Relaxed structures: W2SeTe3

Biaxial strain was applied to W2SeTe3 in the (0001) plane. Positive strain is tensile. The atoms and the rest of the lattice relaxed, so that the only stress is the imposed one.

W2SeTe3 (P3m1), -0.8% biaxial strain in the (0001) plane, relaxed in PBE+D3(BJ) (VASP):
{"group": "P3m1", "cell": {"a": 3.415, "c": 13.545}, "sites": [["Se", "1a", 0, 0, 0.1202], ["Te", "1a", 0, 0, 0.3784], ["Te", "1c", "2/3", "1/3", 0.6164], ["Te", "1c", "2/3", "1/3", 0.8913], ["W", "1a", 0, 0, 0.7537], ["W", "1c", "2/3", "1/3", 0.24]]}

W2SeTe3 (P3m1), -1.6% biaxial strain in the (0001) plane, relaxed in PBE+D3(BJ) (VASP):
{"group": "P3m1", "cell": {"a": 3.387, "c": 13.591}, "sites": [["Se", "1a", 0, 0, 0.1198], ["Te", "1a", 0, 0, 0.3787], ["Te", "1c", "2/3", "1/3", 0.616], ["Te", "1c", "2/3", "1/3", 0.8917], ["W", "1a", 0, 0, 0.7537], ["W", "1c", "2/3", "1/3", 0.24]]}

W2SeTe3 (P3m1), -2.4% biaxial strain in the (0001) plane, relaxed in PBE+D3(BJ) (VASP):
{"group": "P3m1", "cell": {"a": 3.36, "c": 13.639}, "sites": [["Se", "1a", 0, 0, 0.1195], ["Te", "1a", 0, 0, 0.3791], ["Te", "1c", "2/3", "1/3", 0.6156], ["Te", "1c", "2/3", "1/3", 0.8921], ["W", "1a", 0, 0, 0.7537], ["W", "1c", "2/3", "1/3", 0.24]]}

W2SeTe3 (P3m1), -2.4% biaxial strain in the (0001) plane, other dimensions held, relaxed in PBE+D3(BJ) (VASP):
{"group": "P3m1", "cell": {"a": 3.36, "c": 13.499}, "sites": [["Se", "1a", 0, 0, 0.1183], ["Te", "1a", 0, 0, 0.3802], ["Te", "1c", "2/3", "1/3", 0.6145], ["Te", "1c", "2/3", "1/3", 0.8934], ["W", "1a", 0, 0, 0.7538], ["W", "1c", "2/3", "1/3", 0.2398]]}
